Relaxed structures from a DFT study of Cl on N's site in BN (F-43m)

They can include metastable forms and reference structures, such as a clean host or a free molecule. Learned potentials proposed many of the starting structures, and made any amorphous part.

A periodic cell (B64ClN63, charge +2), relaxed in r2SCAN:
128
Lattice="-7.2194 0 7.2194 0 7.2194 7.2194 -7.2194 7.2194 0" pbc="T T T"
B -1.833 3.638 1.818
B -3.578 5.384 1.817
B -0.172 1.975 1.972
B -5.242 7.046 1.973
N -2.712 2.71 2.711
N -4.508 4.508 2.709
N -6.305 6.293 2.727
N -8.142 8.131 2.729
B -1.831 1.814 3.639
B -3.609 3.61 3.611
B -0.009 3.634 3.636
B -5.404 5.386 3.639
B -1.806 5.412 3.613
B -7.219 7.216 3.637
B -3.582 7.209 3.638
B -5.413 9.023 3.638
N -4.505 2.709 4.507
N -6.321 4.511 4.511
N -2.708 4.511 4.51
N -8.123 6.316 4.512
N -4.506 6.311 4.516
N -9.924 8.118 4.511
N -6.316 8.12 4.511
N -8.124 9.93 4.516
B -3.58 1.812 5.388
B -5.403 3.637 5.385
B -1.807 3.61 5.413
B -7.218 5.419 5.421
B -3.607 5.411 5.415
B -0.009 5.386 5.388
B -9.019 7.22 5.422
B -5.412 7.216 5.421
B -1.833 7.207 5.387
B -7.219 9.024 5.421
B -3.614 9.02 5.421
B -5.416 10.823 5.421
N -6.307 2.73 6.292
N -8.12 4.509 6.316
N -4.507 4.514 6.313
N -9.927 6.314 6.316
N -6.313 6.317 6.316
N -2.712 6.312 6.313
N -11.709 8.129 6.294
N -8.118 8.123 6.317
N -4.514 8.118 6.316
N -9.922 9.93 6.312
N -6.32 9.924 6.317
N -8.124 11.723 6.311
B -5.247 1.971 7.048
B -0.167 7.051 7.051
B -7.217 3.636 7.222
B -3.582 3.635 7.213
B -9.017 5.419 7.221
B -5.411 5.422 7.218
B -1.829 5.385 7.21
B -10.801 7.219 7.221
B -7.217 7.219 7.221
B -3.617 7.217 7.218
B -9.017 9.024 7.217
B -5.416 9.021 7.221
B -1.831 9.02 7.221
B -7.219 10.821 7.22
B -3.614 10.821 7.221
B -5.415 12.605 7.219
N -8.146 2.73 8.128
N -9.925 4.51 8.115
N -6.314 4.514 8.121
N -11.707 6.291 8.128
N -8.119 6.316 8.123
N -4.512 6.317 8.119
Cl -13.533 8.121 8.126
N -9.923 8.12 8.122
N -6.317 8.121 8.118
N -2.71 8.12 8.122
N -11.712 9.946 8.11
N -8.12 9.923 8.117
N -4.512 9.923 8.122
N -9.924 11.73 8.121
N -6.314 11.728 8.123
N -8.143 13.513 8.11
B -5.414 3.635 9.025
B -7.22 5.42 9.027
B -3.613 5.417 9.021
B -9.015 7.215 9.027
B -5.416 7.221 9.021
B -1.829 7.22 9.024
B -10.802 9.023 9.023
B -7.217 9.021 9.022
B -3.617 9.025 9.027
B -9.018 10.822 9.022
B -5.411 10.818 9.027
B -7.218 12.606 9.024
N -8.125 4.517 9.931
N -9.921 6.312 9.931
N -6.317 6.316 9.923
N -11.71 8.111 9.946
N -8.119 8.118 9.923
N -4.513 8.121 9.924
N -13.545 9.944 9.945
N -9.924 9.924 9.925
N -6.315 9.923 9.924
N -11.732 11.734 9.925
N -8.12 11.728 9.925
N -9.927 13.537 9.923
B -5.418 5.418 10.826
B -7.22 7.215 10.821
B -3.613 7.221 10.824
B -9.018 9.02 10.825
B -5.41 9.025 10.822
B -10.828 10.828 10.827
B -7.217 10.821 10.825
B -9.025 12.633 10.828
N -8.124 6.312 11.725
N -9.926 8.123 11.73
N -6.316 8.12 11.725
N -11.729 9.926 11.732
N -8.12 9.924 11.731
N -13.535 11.728 11.731
N -9.926 11.73 11.728
N -11.731 13.536 11.728
B -5.415 7.219 12.607
B -7.216 9.021 12.608
B -9.025 10.829 12.632
B -10.828 12.631 12.631
N -8.143 8.111 13.511
N -9.925 9.924 13.535
N -11.73 11.73 13.536
N -13.545 13.515 13.513

A periodic cell (B64ClN63), relaxed in r2SCAN:
128
Lattice="-7.2194 0 7.2194 0 7.2194 7.2194 -7.2194 7.2194 0" pbc="T T T"
B -3.611 3.607 0.008
B -3.612 1.806 1.817
B -5.413 3.606 1.817
B -1.824 3.628 1.821
B -3.59 5.395 1.822
B -0.148 1.94 1.96
B -5.278 7.072 1.959
N -2.706 2.712 2.711
N -4.507 4.513 2.71
N -6.31 6.294 2.735
N -8.144 8.127 2.736
B -5.402 1.816 3.602
B -7.208 3.614 3.623
B -3.61 3.609 3.605
B -0.007 3.629 3.636
B -9.022 5.416 3.616
B -5.412 5.386 3.646
B -1.804 5.415 3.618
B -10.824 7.229 3.623
B -7.221 7.217 3.638
B -3.59 7.212 3.637
B -9.051 9.027 3.645
B -5.417 9.021 3.634
N -4.5 2.717 4.452
N -6.314 4.517 4.512
N -2.702 4.516 4.514
N -8.121 6.318 4.519
N -4.508 6.32 4.517
N -9.92 8.124 4.511
N -6.317 8.122 4.52
N -8.118 9.931 4.517
B -7.215 1.813 5.414
B -9.019 3.612 5.42
B -10.825 5.419 5.419
B -7.207 5.409 5.417
B -3.609 5.429 5.424
B -0.008 5.396 5.404
B -12.625 7.224 5.413
B -9.029 7.23 5.417
B -5.413 7.215 5.426
B -1.824 7.21 5.404
B -7.222 9.026 5.426
B -3.611 9.023 5.424
B -9.008 10.829 5.425
B -5.415 10.827 5.424
B -3.653 1.881 5.467
B -5.333 3.563 5.47
N -6.359 2.73 6.297
N -8.122 4.515 6.322
N -4.497 4.578 6.313
N -9.924 6.316 6.322
N -6.317 6.322 6.321
N -2.707 6.32 6.319
N -11.707 8.081 6.295
N -8.116 8.12 6.321
N -4.511 8.122 6.322
N -9.861 9.94 6.312
N -6.315 9.927 6.322
N -8.117 11.732 6.319
B -4.999 2.22 6.811
B -0.154 7.065 7.088
B -7.214 3.617 7.217
B -3.651 3.568 7.155
B -9.019 5.419 7.22
B -5.4 5.43 7.216
B -10.82 7.226 7.217
B -7.216 7.222 7.222
B -3.613 7.215 7.226
B -9.008 9.038 7.215
B -5.414 9.024 7.228
B -1.823 9.021 7.23
B -7.223 10.825 7.226
B -9.049 12.608 7.227
B -5.417 12.615 7.229
N -8.147 2.727 8.141
N -9.926 4.513 8.126
N -6.311 4.514 8.122
N -11.712 6.292 8.14
N -8.119 6.319 8.123
N -4.509 6.322 8.13
Cl -13.517 8.141 8.101
N -9.924 8.128 8.122
N -6.314 8.123 8.126
N -2.709 8.121 8.128
N -8.116 9.928 8.129
N -4.511 9.928 8.127
N -9.917 11.74 8.126
N -6.317 11.729 8.128
N -8.144 13.513 8.123
N -11.702 9.957 8.167
B -7.215 5.418 9.028
B -9.019 7.224 9.027
B -5.408 7.222 9.031
B -1.825 7.217 9.035
B -10.82 9.035 9.026
B -7.217 9.029 9.03
B -12.622 10.838 9.026
B -9.027 10.835 9.023
B -10.822 12.63 9.023
B -7.221 12.612 9.036
N -8.122 4.519 9.932
N -9.919 6.317 9.932
N -6.313 6.319 9.929
N -8.119 8.125 9.93
N -4.509 8.121 9.928
N -9.924 9.927 9.933
N -6.317 9.928 9.927
N -11.731 11.734 9.933
N -8.12 11.73 9.933
N -9.927 13.538 9.932
N -11.711 8.108 9.957
N -13.549 9.946 9.956
B -7.215 7.223 10.832
B -9.019 9.031 10.832
B -10.826 10.832 10.831
B -12.627 12.639 10.832
N -8.122 6.317 11.729
N -9.925 8.123 11.736
N -6.313 8.126 11.735
N -11.731 9.926 11.736
N -8.123 9.927 11.735
N -13.534 11.732 11.736
N -9.925 11.732 11.736
N -11.73 13.535 11.735
N -8.148 8.107 13.522
N -9.926 9.926 13.542
N -11.731 11.731 13.542
N -13.549 13.511 13.523

A periodic cell (B64ClN63, charge -2), relaxed in r2SCAN:
128
Lattice="-7.2194 0 7.2194 0 7.2194 7.2194 -7.2194 7.2194 0" pbc="T T T"
B -3.611 1.803 1.812
B -1.826 3.619 1.811
B -7.217 5.406 1.81
B -3.602 5.394 1.815
B -0.128 1.912 1.923
B -5.025 6.847 2.189
N -2.707 2.699 2.709
N -4.509 4.464 2.704
N -6.34 6.27 2.739
N -8.138 8.126 2.72
B -3.887 6.928 3.33
B -5.405 1.81 3.61
B -7.217 3.61 3.62
B -3.614 3.592 3.603
B -0.009 3.62 3.625
B -9.018 5.412 3.608
B -5.412 5.392 3.623
B -10.8 7.233 3.63
B -7.214 7.205 3.615
B -9.059 8.991 3.647
N -4.536 2.741 4.465
N -6.333 4.509 4.511
N -2.706 4.511 4.51
N -8.113 6.303 4.512
N -9.875 8.063 4.46
N -6.311 8.119 4.507
N -8.122 9.923 4.513
N -4.538 6.278 4.557
B -7.214 1.814 5.414
B -9.017 3.608 5.417
B -5.409 3.627 5.403
B -10.825 5.414 5.415
B -7.217 5.411 5.407
B -3.613 5.43 5.422
B -0.01 5.401 5.398
B -9.042 7.231 5.387
B -5.404 7.211 5.416
B -7.223 9.018 5.413
B -9.018 10.824 5.415
B -3.881 2.087 5.688
N -6.34 2.748 6.285
N -8.12 4.515 6.318
N -4.506 4.557 6.319
N -9.919 6.305 6.31
N -6.322 6.321 6.319
N -2.709 6.323 6.313
N -11.729 8.03 6.311
N -8.122 8.12 6.312
N -4.509 8.121 6.313
N -6.315 9.923 6.314
N -9.875 9.971 6.341
N -8.119 11.729 6.311
B -5.023 2.172 6.833
B -0.132 7.107 7.101
B -10.821 3.603 7.219
B -7.216 3.615 7.216
B -3.6 3.631 7.213
B -9.026 5.41 7.216
B -5.409 5.429 7.215
B -1.824 5.404 7.215
B -10.831 7.2 7.213
B -7.224 7.219 7.214
B -3.611 7.219 7.212
B -9.024 9.028 7.212
B -5.41 9.019 7.215
B -1.816 9.025 7.219
B -7.222 10.823 7.22
B -5.413 12.624 7.222
N -8.148 2.729 8.136
N -9.919 4.489 8.111
N -6.316 4.516 8.12
N -11.695 6.259 8.097
N -8.118 6.316 8.116
N -4.511 6.323 8.125
Cl -13.545 8.116 8.118
N -9.932 8.122 8.12
N -6.316 8.121 8.12
N -2.71 8.12 8.121
N -8.12 9.924 8.124
N -4.513 9.919 8.116
N -11.694 9.983 8.142
N -6.317 11.723 8.12
N -9.917 11.754 8.127
N -8.148 13.511 8.107
B -5.41 3.617 9.021
B -7.22 5.416 9.024
B -9.024 7.214 9.031
B -5.41 7.222 9.029
B -1.815 7.216 9.025
B -10.83 9.043 9.032
B -7.225 9.023 9.031
B -9.024 10.832 9.029
B -5.411 10.812 9.031
B -10.821 12.636 9.025
N -8.12 4.51 9.928
N -9.874 6.275 9.899
N -6.315 6.317 9.926
N -8.122 8.121 9.927
N -4.509 8.12 9.927
N -11.725 8.211 9.93
N -9.918 9.936 9.928
N -6.323 9.918 9.923
N -13.556 9.953 9.945
N -11.732 11.735 9.927
N -8.121 11.727 9.923
N -9.924 13.526 9.915
B -9.02 5.419 10.829
B -7.224 7.222 10.83
B -12.621 9.03 10.831
B -10.823 10.825 10.829
B -12.627 12.635 10.829
B -9.04 9.012 10.859
N -8.122 6.318 11.725
N -6.314 8.121 11.733
N -11.729 9.935 11.734
N -8.111 9.937 11.731
N -13.537 11.729 11.73
N -9.923 11.73 11.73
N -11.73 13.526 11.726
N -9.873 8.18 11.781
B -9.062 7.249 12.597
B -10.798 9.007 12.613
B -12.627 10.824 12.634
B -12.624 14.428 12.632
N -8.14 8.114 13.52
N -9.924 9.935 13.545
N -11.733 11.725 13.534
N -13.558 13.506 13.512

A periodic cell (B64ClN63, charge -1, atomic moments summing to 0.6 μB), relaxed in r2SCAN:
128
Lattice="-7.2194 0 7.2194 0 7.2194 7.2194 -7.2194 7.2194 0" pbc="T T T"
B -3.612 3.608 0.004
B -5.415 3.602 1.813
B -1.827 3.623 1.809
B -3.611 5.408 1.823
B -0.138 1.916 1.925
B -5.101 6.902 2.124
N -2.71 2.707 2.704
N -4.512 4.49 2.705
N -6.335 6.279 2.742
N -8.153 8.126 2.729
B -5.408 1.814 3.598
B -7.215 3.615 3.619
B -3.616 3.601 3.597
B -0.009 3.62 3.626
B -9.024 5.414 3.609
B -5.41 5.398 3.626
B -1.802 5.413 3.611
B -10.825 7.228 3.62
B -7.224 7.208 3.62
B -3.609 7.201 3.615
B -9.054 9.018 3.636
B -5.414 9.018 3.619
N -4.512 2.718 4.45
N -6.323 4.512 4.508
N -2.706 4.513 4.509
N -8.126 6.314 4.514
N -4.51 6.317 4.532
N -9.923 8.118 4.503
N -6.318 8.117 4.511
N -8.12 9.926 4.51
B -7.22 1.811 5.413
B -9.023 3.609 5.414
B -5.358 3.576 5.447
B -10.829 5.415 5.415
B -7.213 5.404 5.409
B -3.615 5.427 5.424
B -0.01 5.396 5.403
B -12.632 7.218 5.413
B -9.035 7.226 5.408
B -5.414 7.211 5.421
B -1.827 7.214 5.4
B -7.224 9.02 5.416
B -3.611 9.019 5.415
B -9.01 10.826 5.418
B -5.415 10.825 5.419
B -3.684 1.897 5.488
N -6.354 2.732 6.286
N -8.127 4.511 6.315
N -4.508 4.569 6.305
N -9.924 6.311 6.313
N -6.323 6.318 6.316
N -2.711 6.318 6.315
N -11.715 8.069 6.291
N -8.119 8.116 6.315
N -4.515 8.121 6.317
N -9.858 9.937 6.308
N -6.318 9.923 6.317
N -8.12 11.729 6.314
B -5.003 2.207 6.814
B -3.675 3.542 7.134
B -0.143 7.093 7.102
B -7.218 3.61 7.21
B -9.025 5.412 7.216
B -5.406 5.424 7.209
B -10.833 7.213 7.213
B -7.221 7.216 7.215
B -3.616 7.213 7.219
B -9.013 9.033 7.212
B -5.416 9.022 7.221
B -1.826 9.021 7.22
B -7.224 10.827 7.222
B -9.053 12.608 7.225
B -5.417 12.624 7.224
N -8.156 2.728 8.132
N -9.923 4.505 8.12
N -6.316 4.508 8.116
N -11.701 6.274 8.108
N -8.121 6.315 8.117
N -4.515 6.318 8.123
Cl -13.537 8.126 8.103
N -9.93 8.122 8.118
N -6.319 8.12 8.12
N -2.715 8.119 8.121
N -8.119 9.926 8.125
N -4.514 9.924 8.12
N -9.921 11.739 8.122
N -6.319 11.73 8.124
N -8.155 13.511 8.115
N -11.709 9.951 8.168
B -7.219 5.413 9.021
B -9.021 7.218 9.026
B -5.412 7.218 9.025
B -1.827 7.214 9.029
B -10.83 9.03 9.03
B -7.221 9.028 9.027
B -3.616 9.023 9.03
B -12.629 10.829 9.022
B -9.033 10.835 9.018
B -10.824 12.624 9.016
B -7.226 12.623 9.034
N -8.123 4.513 9.926
N -9.901 6.312 9.928
N -6.317 6.315 9.924
N -8.121 8.124 9.925
N -4.514 8.118 9.922
N -13.555 9.942 9.948
N -9.923 9.928 9.93
N -6.323 9.925 9.922
N -11.734 11.731 9.929
N -8.126 11.728 9.927
N -9.933 13.533 9.927
N -11.697 8.133 9.967
B -7.22 7.221 10.829
B -9.025 9.026 10.831
B -10.829 10.827 10.827
B -12.63 12.634 10.827
N -8.123 6.314 11.727
N -9.923 8.12 11.737
N -6.317 8.123 11.731
N -11.734 9.926 11.733
N -8.127 9.925 11.73
N -13.537 11.728 11.73
N -9.929 11.729 11.73
N -11.734 13.531 11.729
N -8.158 8.108 13.511
N -9.932 9.925 13.535
N -11.734 11.728 13.534
N -13.557 13.51 13.515

A periodic cell (B64ClN63, charge +1, atomic moments summing to 0.5 μB), relaxed in r2SCAN:
128
Lattice="-7.2194 0 7.2194 0 7.2194 7.2194 -7.2194 7.2194 0" pbc="T T T"
B -3.61 3.609 0.006
B -3.614 1.808 1.815
B -5.411 3.604 1.814
B -1.825 3.635 1.821
B -3.584 5.394 1.82
B -0.153 1.949 1.962
B -5.27 7.068 1.961
N -2.709 2.713 2.712
N -4.506 4.511 2.712
N -6.306 6.294 2.736
N -8.145 8.132 2.737
B -5.407 1.811 3.609
B -1.826 1.815 3.64
B -7.215 3.609 3.616
B -3.607 3.612 3.613
B -0.006 3.634 3.636
B -9.023 5.415 3.617
B -5.404 5.392 3.64
B -1.803 5.416 3.617
B -10.828 7.223 3.617
B -7.219 7.22 3.637
B -3.585 7.213 3.637
B -5.414 9.024 3.633
N -4.503 2.716 4.493
N -6.311 4.517 4.513
N -2.703 4.516 4.514
N -8.119 6.319 4.518
N -4.506 6.319 4.519
N -9.92 8.127 4.513
N -6.315 8.123 4.518
N -8.119 9.932 4.519
B -5.409 0.004 5.408
B -7.214 1.809 5.408
B -3.593 1.824 5.407
B -9.021 3.611 5.42
B -5.394 3.626 5.407
B -10.826 5.417 5.42
B -7.214 5.416 5.423
B -3.606 5.421 5.419
B -0.008 5.393 5.397
B -9.021 7.224 5.423
B -5.411 7.219 5.427
B -1.826 7.211 5.397
B -7.22 9.026 5.427
B -3.61 9.025 5.422
B -9.017 10.832 5.419
B -5.413 10.828 5.423
N -6.324 2.743 6.287
N -8.12 4.514 6.322
N -4.501 4.539 6.315
N -9.923 6.318 6.322
N -6.314 6.32 6.321
N -2.709 6.318 6.317
N -11.694 8.114 6.286
N -8.118 8.123 6.322
N -4.51 8.124 6.321
N -9.899 9.937 6.314
N -6.315 9.928 6.321
N -8.12 11.728 6.317
B -5.094 2.124 6.914
B -0.158 7.061 7.081
B -7.213 3.626 7.221
B -3.592 3.626 7.211
B -9.018 5.42 7.224
B -5.407 5.424 7.221
B -1.827 5.391 7.218
B -10.812 7.225 7.22
B -7.216 7.222 7.226
B -3.614 7.218 7.224
B -9.015 9.031 7.221
B -5.414 9.025 7.226
B -1.821 9.022 7.228
B -7.22 10.824 7.224
B -5.415 12.617 7.227
N -8.143 2.73 8.137
N -9.924 4.514 8.125
N -6.313 4.515 8.126
N -11.709 6.295 8.136
N -8.119 6.319 8.126
N -4.51 6.319 8.127
Cl -13.538 8.123 8.121
N -9.923 8.125 8.125
N -6.315 8.124 8.126
N -2.709 8.122 8.127
N -8.118 9.928 8.126
N -4.51 9.928 8.126
N -11.691 9.967 8.137
N -9.919 11.737 8.123
N -6.315 11.73 8.127
N -8.148 13.509 8.118
B -5.406 3.627 9.028
B -7.216 5.422 9.029
B -9.017 7.222 9.03
B -5.412 7.222 9.029
B -1.824 7.219 9.032
B -10.812 9.031 9.028
B -7.217 9.026 9.03
B -9.021 10.829 9.028
B -10.828 12.636 9.028
B -7.219 12.614 9.032
N -8.121 4.521 9.933
N -9.918 6.316 9.933
N -6.314 6.319 9.93
N -8.119 8.123 9.93
N -4.51 8.122 9.93
N -9.923 9.927 9.932
N -6.315 9.928 9.93
N -11.73 11.735 9.932
N -8.119 11.732 9.931
N -9.926 13.539 9.931
N -11.71 8.111 9.952
N -13.547 9.947 9.952
B -7.216 7.221 10.829
B -9.018 9.027 10.832
B -10.826 10.831 10.833
B -12.63 12.639 10.832
N -8.122 6.316 11.729
N -9.925 8.124 11.735
N -6.314 8.123 11.734
N -11.731 9.926 11.735
N -8.12 9.926 11.737
N -13.534 11.732 11.735
N -9.925 11.732 11.736
N -11.731 13.537 11.736
N -8.144 8.109 13.52
N -9.924 9.925 13.543
N -11.731 11.733 13.542
N -13.548 13.514 13.521

A periodic cell (B64ClN63), relaxed in r2SCAN:
128
Lattice="-7.2194 0 7.2194 0 7.2194 7.2194 -7.2194 7.2194 0" pbc="T T T"
B -1.838 3.628 1.814
B -3.607 5.397 1.815
B -0.155 1.946 1.952
B -5.289 7.081 1.952
N -2.725 2.709 2.706
N -4.525 4.509 2.706
N -6.325 6.297 2.726
N -8.157 8.13 2.727
B -1.839 1.809 3.627
B -3.626 3.609 3.605
B -0.02 3.631 3.628
B -5.424 5.397 3.626
B -1.819 5.415 3.605
B -7.236 7.219 3.623
B -3.606 7.215 3.628
B -5.429 9.027 3.623
N -4.522 2.714 4.492
N -6.331 4.515 4.507
N -2.724 4.512 4.507
N -8.137 6.317 4.511
N -4.529 6.317 4.51
N -9.94 8.123 4.508
N -6.333 8.123 4.512
N -8.138 9.927 4.508
B -3.614 1.825 5.402
B -5.41 3.622 5.404
B -1.814 3.602 5.417
B -7.232 5.415 5.416
B -3.634 5.42 5.417
B -0.041 5.408 5.407
B -9.038 7.223 5.416
B -5.429 7.218 5.419
B -1.828 7.195 5.408
B -7.238 9.028 5.419
B -3.625 9.021 5.416
B -5.432 10.828 5.416
N -6.328 2.737 6.288
N -8.137 4.514 6.317
N -4.522 4.529 6.31
N -9.941 6.319 6.315
N -6.333 6.318 6.315
N -2.747 6.308 6.309
N -11.715 8.126 6.286
N -8.136 8.122 6.316
N -4.53 8.123 6.314
N -9.925 9.933 6.31
N -6.333 9.926 6.314
N -8.144 11.707 6.308
B -0.317 6.919 6.944
B -5.159 2.074 6.978
B -7.233 3.619 7.216
B -3.611 3.626 7.21
B -9.038 5.418 7.218
B -5.421 5.423 7.215
B -1.829 5.404 7.203
B -10.836 7.222 7.216
B -7.233 7.221 7.219
B -3.634 7.211 7.213
B -9.032 9.033 7.215
B -5.431 9.024 7.217
B -1.829 9.02 7.214
B -7.244 10.822 7.215
B -3.629 10.824 7.217
B -5.433 12.628 7.213
N -8.158 2.727 8.13
N -9.943 4.512 8.118
N -6.327 4.514 8.119
N -11.727 6.298 8.132
N -8.136 6.318 8.119
N -4.527 6.319 8.123
Cl -13.555 8.12 8.088
N -9.941 8.126 8.119
N -6.332 8.124 8.12
N -2.725 8.118 8.12
N -8.137 9.925 8.123
N -4.529 9.926 8.12
N -11.706 9.97 8.131
N -9.942 11.732 8.115
N -6.335 11.731 8.119
N -8.18 13.493 8.134
B -5.42 3.626 9.03
B -7.234 5.418 9.026
B -3.626 5.413 9.023
B -9.036 7.22 9.026
B -5.429 7.218 9.026
B -1.832 7.209 9.028
B -10.83 9.034 9.029
B -7.237 9.026 9.028
B -3.628 9.024 9.026
B -9.039 10.83 9.023
B -5.431 10.826 9.026
B -7.245 12.62 9.029
N -8.139 4.515 9.925
N -9.938 6.315 9.925
N -6.331 6.316 9.923
N -11.726 8.116 9.947
N -8.138 8.121 9.925
N -4.528 8.121 9.923
N -13.56 9.948 9.946
N -9.939 9.928 9.928
N -6.332 9.926 9.925
N -11.746 11.736 9.929
N -8.138 11.728 9.928
N -9.947 13.536 9.926
B -5.43 5.418 10.83
B -7.238 7.215 10.823
B -3.629 7.218 10.827
B -9.037 9.024 10.828
B -5.426 9.026 10.826
B -10.843 10.83 10.829
B -7.236 10.825 10.828
B -9.041 12.635 10.826
N -8.143 6.312 11.705
N -9.945 8.12 11.727
N -6.333 8.122 11.731
N -11.746 9.925 11.73
N -8.138 9.927 11.731
N -13.553 11.729 11.728
N -9.941 11.733 11.732
N -11.745 13.537 11.731
B -5.425 7.216 12.632
B -7.24 9.028 12.633
B -9.038 10.828 12.635
B -10.847 12.634 12.635
N -8.169 8.123 13.504
N -9.943 9.926 13.535
N -11.748 11.729 13.536
N -13.55 13.506 13.503

A periodic cell (B64ClN63, charge -1, atomic moments summing to 0.6 μB), relaxed in r2SCAN:
128
Lattice="-7.2194 0 7.2194 0 7.2194 7.2194 -7.2194 7.2194 0" pbc="T T T"
B -5.418 3.607 1.812
B -1.827 3.62 1.809
B -3.603 5.403 1.806
B -0.327 2.116 2.115
B -5.054 6.829 2.188
N -2.739 2.708 2.704
N -4.486 4.464 2.673
N -6.421 6.314 2.698
N -8.185 8.114 2.737
B -5.136 5.691 3.328
B -1.831 1.819 3.609
B -7.215 3.632 3.632
B -3.633 3.606 3.598
B -0.026 3.616 3.608
B -7.247 7.205 3.605
B -5.417 9.023 3.608
N -4.527 2.713 4.497
N -2.718 4.515 4.503
N -8.144 6.313 4.51
N -9.95 8.125 4.512
N -6.328 8.119 4.501
N -8.139 9.931 4.527
N -6.388 4.462 4.554
N -4.479 6.347 4.554
B -3.611 1.817 5.384
B -1.818 3.612 5.409
B -5.455 3.652 5.366
B -7.217 5.385 5.389
B -3.628 5.418 5.412
B -0.014 5.398 5.39
B -9.035 7.214 5.407
B -5.42 7.209 5.41
B -1.832 7.22 5.39
B -7.232 9.025 5.411
B -3.616 9.025 5.41
B -5.425 10.83 5.411
N -6.323 2.722 6.286
N -8.146 4.511 6.317
N -4.525 4.52 6.306
N -9.939 6.319 6.305
N -6.329 6.316 6.307
N -2.721 6.317 6.309
N -11.719 8.135 6.274
N -8.133 8.121 6.308
N -4.523 8.127 6.31
N -9.935 9.932 6.306
N -6.326 9.927 6.311
N -8.137 11.73 6.308
B -5.316 1.925 7.072
B -0.129 7.102 7.08
B -7.239 3.616 7.208
B -3.614 3.629 7.201
B -9.033 5.408 7.212
B -5.43 5.417 7.204
B -1.835 5.405 7.207
B -10.834 7.215 7.214
B -7.229 7.214 7.206
B -3.624 7.223 7.211
B -9.033 9.025 7.212
B -5.421 9.026 7.213
B -1.828 9.031 7.214
B -7.228 10.831 7.215
B -3.616 10.833 7.219
B -5.418 12.626 7.22
N -8.171 2.741 8.102
N -9.924 4.514 8.103
N -6.332 4.513 8.113
N -11.701 6.28 8.085
N -8.128 6.319 8.109
N -4.525 6.319 8.111
Cl -13.533 8.112 8.123
N -9.936 8.122 8.113
N -6.327 8.123 8.111
N -2.722 8.125 8.114
N -11.726 9.947 8.096
N -8.132 9.93 8.113
N -4.525 9.925 8.11
N -9.943 11.733 8.108
N -6.328 11.734 8.119
N -8.163 13.522 8.093
B -5.429 3.619 9.018
B -7.234 5.422 9.019
B -3.625 5.419 9.016
B -9.019 7.217 9.021
B -5.425 7.222 9.015
B -1.831 7.223 9.022
B -10.833 9.022 9.021
B -7.226 9.031 9.021
B -3.629 9.032 9.022
B -9.034 10.831 9.022
B -7.241 12.631 9.03
N -8.131 4.532 9.921
N -9.889 6.319 9.921
N -6.327 6.321 9.917
N -8.126 8.129 9.917
N -4.527 8.122 9.917
N -9.937 9.932 9.916
N -6.329 9.929 9.92
N -11.742 11.733 9.916
N -8.145 11.729 9.918
N -9.945 13.535 9.917
N -11.699 8.15 9.954
N -13.532 9.965 9.954
B -9.025 5.422 10.817
B -5.428 5.415 10.821
B -10.82 7.216 10.833
B -7.232 7.222 10.818
B -3.623 7.225 10.822
B -9.032 9.027 10.829
B -5.426 9.037 10.817
B -10.84 10.827 10.825
B -9.032 12.634 10.825
N -8.131 6.316 11.722
N -9.917 8.132 11.731
N -6.33 8.125 11.718
N -11.74 9.93 11.73
N -8.145 9.917 11.722
N -13.547 11.739 11.73
N -9.941 11.731 11.723
N -11.744 13.537 11.72
B -5.427 7.224 12.607
B -7.236 9.029 12.612
B -9.034 10.827 12.631
B -10.838 12.633 12.629
N -8.158 8.111 13.504
N -9.942 9.928 13.529
N -11.742 11.731 13.526
N -13.556 13.514 13.498
